Relaxed structures: In4GaAsSb4

Hydrostatic pressure was applied to In4GaAsSb4. The atoms and the lattice relaxed at each pressure.

In4GaAsSb4 (Imm2), relaxed in BEEF-vdW (VASP):
{"group": "Imm2", "cell": {"a": 4.611, "b": 4.611, "c": 32.517}, "sites": [["As", "2b", 0, 0.5, 0.9475], ["Ga", "2a", 0, 0, 0.8028], ["In", "2a", 0, 0, 0.2037], ["In", "2a", 0, 0, 0.4016], ["In", "2a", 0, 0, 0.5985], ["In", "2a", 0, 0, 0.9935], ["Sb", "2b", 0, 0.5, 0.1512], ["Sb", "2b", 0, 0.5, 0.3488], ["Sb", "2b", 0, 0.5, 0.546], ["Sb", "2b", 0, 0.5, 0.7565]]}

In4GaAsSb4 (Imm2), relaxed in PBE0 (our DFT code):
{"group": "Imm2", "cell": {"a": 4.498, "b": 4.5, "c": 31.893}, "sites": [["As", "2a", 0, 0, 0.5524], ["Ga", "2b", 0, 0.5, 0.1973], ["In", "2b", 0, 0.5, 0.0064], ["In", "2b", 0, 0.5, 0.4015], ["In", "2b", 0, 0.5, 0.5984], ["In", "2b", 0, 0.5, 0.7964], ["Sb", "2a", 0, 0, 0.1511], ["Sb", "2a", 0, 0, 0.3489], ["Sb", "2a", 0, 0, 0.7436], ["Sb", "2a", 0, 0, 0.9539]]}

In4GaAsSb4 (Imm2), at 1.5 GPa, relaxed in r2SCAN (our DFT code):
{"group": "Imm2", "cell": {"a": 4.47, "b": 4.472, "c": 31.6}, "sites": [["As", "2b", 0, 0.5, 0.5526], ["Ga", "2a", 0, 0, 0.1972], ["In", "2a", 0, 0, 0.0068], ["In", "2a", 0, 0, 0.4015], ["In", "2a", 0, 0, 0.5983], ["In", "2a", 0, 0, 0.7962], ["Sb", "2b", 0, 0.5, 0.1513], ["Sb", "2b", 0, 0.5, 0.3488], ["Sb", "2b", 0, 0.5, 0.7432], ["Sb", "2b", 0, 0.5, 0.9541]]}

In4GaAsSb4 (Imm2), at 1.5 GPa, relaxed in PBEsol (our DFT code):
{"group": "Imm2", "cell": {"a": 4.452, "b": 4.452, "c": 31.39}, "sites": [["As", "2b", 0, 0.5, 0.9474], ["Ga", "2a", 0, 0, 0.8028], ["In", "2a", 0, 0, 0.2038], ["In", "2a", 0, 0, 0.4017], ["In", "2a", 0, 0, 0.5985], ["In", "2a", 0, 0, 0.9932], ["Sb", "2b", 0, 0.5, 0.1512], ["Sb", "2b", 0, 0.5, 0.3487], ["Sb", "2b", 0, 0.5, 0.5459], ["Sb", "2b", 0, 0.5, 0.7568]]}

In4GaAsSb4 (Imm2), at 1.5 GPa, relaxed in PBE0 (our DFT code):
{"group": "Imm2", "cell": {"a": 4.456, "b": 4.458, "c": 31.639}, "sites": [["As", "2a", 0, 0, 0.5525], ["Ga", "2b", 0, 0.5, 0.1973], ["In", "2b", 0, 0.5, 0.0066], ["In", "2b", 0, 0.5, 0.4015], ["In", "2b", 0, 0.5, 0.5983], ["In", "2b", 0, 0.5, 0.7963], ["Sb", "2a", 0, 0, 0.1512], ["Sb", "2a", 0, 0, 0.3489], ["Sb", "2a", 0, 0, 0.7435], ["Sb", "2a", 0, 0, 0.954]]}

In4GaAsSb4 (Imm2), at 3 GPa, relaxed in r2SCAN (our DFT code):
{"group": "Imm2", "cell": {"a": 4.432, "b": 4.434, "c": 31.328}, "sites": [["As", "2b", 0, 0.5, 0.5526], ["Ga", "2a", 0, 0, 0.1971], ["In", "2a", 0, 0, 0.0069], ["In", "2a", 0, 0, 0.4015], ["In", "2a", 0, 0, 0.5983], ["In", "2a", 0, 0, 0.7961], ["Sb", "2b", 0, 0.5, 0.1513], ["Sb", "2b", 0, 0.5, 0.3488], ["Sb", "2b", 0, 0.5, 0.7431], ["Sb", "2b", 0, 0.5, 0.9542]]}

In4GaAsSb4 (Imm2), at 3 GPa, relaxed in PBEsol (our DFT code):
{"group": "Imm2", "cell": {"a": 4.413, "b": 4.413, "c": 31.121}, "sites": [["As", "2a", 0, 0, 0.5526], ["Ga", "2b", 0, 0.5, 0.1972], ["In", "2b", 0, 0.5, 0.0069], ["In", "2b", 0, 0.5, 0.4015], ["In", "2b", 0, 0.5, 0.5983], ["In", "2b", 0, 0.5, 0.7961], ["Sb", "2a", 0, 0, 0.1513], ["Sb", "2a", 0, 0, 0.3488], ["Sb", "2a", 0, 0, 0.7431], ["Sb", "2a", 0, 0, 0.9541]]}

In4GaAsSb4 (Imm2), at 3 GPa, relaxed in PBE0 (our DFT code):
{"group": "Imm2", "cell": {"a": 4.418, "b": 4.42, "c": 31.376}, "sites": [["As", "2b", 0, 0.5, 0.5525], ["Ga", "2a", 0, 0, 0.1972], ["In", "2a", 0, 0, 0.0066], ["In", "2a", 0, 0, 0.4015], ["In", "2a", 0, 0, 0.5983], ["In", "2a", 0, 0, 0.7963], ["Sb", "2b", 0, 0.5, 0.1512], ["Sb", "2b", 0, 0.5, 0.3489], ["Sb", "2b", 0, 0.5, 0.7434], ["Sb", "2b", 0, 0.5, 0.954]]}

In4GaAsSb4 (Imm2), at 4.5 GPa, relaxed in r2SCAN (our DFT code):
{"group": "Imm2", "cell": {"a": 4.397, "b": 4.399, "c": 31.091}, "sites": [["As", "2a", 0, 0, 0.5527], ["Ga", "2b", 0, 0.5, 0.1971], ["In", "2b", 0, 0.5, 0.0069], ["In", "2b", 0, 0.5, 0.4015], ["In", "2b", 0, 0.5, 0.5983], ["In", "2b", 0, 0.5, 0.796], ["Sb", "2a", 0, 0, 0.1514], ["Sb", "2a", 0, 0, 0.3488], ["Sb", "2a", 0, 0, 0.743], ["Sb", "2a", 0, 0, 0.9542]]}

In4GaAsSb4 (Imm2), at 4.5 GPa, relaxed in PBEsol (our DFT code):
{"group": "Imm2", "cell": {"a": 4.378, "b": 4.379, "c": 30.873}, "sites": [["As", "2b", 0, 0.5, 0.9473], ["Ga", "2a", 0, 0, 0.8029], ["In", "2a", 0, 0, 0.204], ["In", "2a", 0, 0, 0.4017], ["In", "2a", 0, 0, 0.5985], ["In", "2a", 0, 0, 0.993], ["Sb", "2b", 0, 0.5, 0.1512], ["Sb", "2b", 0, 0.5, 0.3486], ["Sb", "2b", 0, 0.5, 0.5458], ["Sb", "2b", 0, 0.5, 0.757]]}

In4GaAsSb4 (Imm2), at 4.5 GPa, relaxed in PBE0 (our DFT code):
{"group": "Imm2", "cell": {"a": 4.384, "b": 4.386, "c": 31.149}, "sites": [["As", "2b", 0, 0.5, 0.5525], ["Ga", "2a", 0, 0, 0.1972], ["In", "2a", 0, 0, 0.0067], ["In", "2a", 0, 0, 0.4015], ["In", "2a", 0, 0, 0.5983], ["In", "2a", 0, 0, 0.7962], ["Sb", "2b", 0, 0.5, 0.1513], ["Sb", "2b", 0, 0.5, 0.3489], ["Sb", "2b", 0, 0.5, 0.7433], ["Sb", "2b", 0, 0.5, 0.9541]]}

In4GaAsSb4 (Imm2), at 6 GPa, relaxed in r2SCAN (our DFT code):
{"group": "Imm2", "cell": {"a": 4.366, "b": 4.368, "c": 30.878}, "sites": [["As", "2a", 0, 0, 0.5527], ["Ga", "2b", 0, 0.5, 0.1971], ["In", "2b", 0, 0.5, 0.007], ["In", "2b", 0, 0.5, 0.4015], ["In", "2b", 0, 0.5, 0.5983], ["In", "2b", 0, 0.5, 0.796], ["Sb", "2a", 0, 0, 0.1514], ["Sb", "2a", 0, 0, 0.3488], ["Sb", "2a", 0, 0, 0.7429], ["Sb", "2a", 0, 0, 0.9542]]}

In4GaAsSb4 (Imm2), at 6 GPa, relaxed in PBEsol (our DFT code):
{"group": "Imm2", "cell": {"a": 4.347, "b": 4.347, "c": 30.653}, "sites": [["As", "2b", 0, 0.5, 0.5527], ["Ga", "2a", 0, 0, 0.1971], ["In", "2a", 0, 0, 0.0071], ["In", "2a", 0, 0, 0.4016], ["In", "2a", 0, 0, 0.5983], ["In", "2a", 0, 0, 0.796], ["Sb", "2b", 0, 0.5, 0.1514], ["Sb", "2b", 0, 0.5, 0.3487], ["Sb", "2b", 0, 0.5, 0.7429], ["Sb", "2b", 0, 0.5, 0.9542]]}

In4GaAsSb4 (Imm2), at 6 GPa, relaxed in BEEF-vdW (VASP):
{"group": "Imm2", "cell": {"a": 4.427, "b": 4.428, "c": 31.257}, "sites": [["As", "2b", 0, 0.5, 0.5527], ["Ga", "2a", 0, 0, 0.197], ["In", "2a", 0, 0, 0.007], ["In", "2a", 0, 0, 0.4016], ["In", "2a", 0, 0, 0.5984], ["In", "2a", 0, 0, 0.796], ["Sb", "2b", 0, 0.5, 0.1514], ["Sb", "2b", 0, 0.5, 0.3488], ["Sb", "2b", 0, 0.5, 0.743], ["Sb", "2b", 0, 0.5, 0.9542]]}

In4GaAsSb4 (Imm2), at 6 GPa, relaxed in PBE0 (our DFT code):
{"group": "Imm2", "cell": {"a": 4.354, "b": 4.356, "c": 30.94}, "sites": [["As", "2b", 0, 0.5, 0.5526], ["Ga", "2a", 0, 0, 0.1972], ["In", "2a", 0, 0, 0.0068], ["In", "2a", 0, 0, 0.4015], ["In", "2a", 0, 0, 0.5983], ["In", "2a", 0, 0, 0.7962], ["Sb", "2b", 0, 0.5, 0.1513], ["Sb", "2b", 0, 0.5, 0.3488], ["Sb", "2b", 0, 0.5, 0.7432], ["Sb", "2b", 0, 0.5, 0.9541]]}
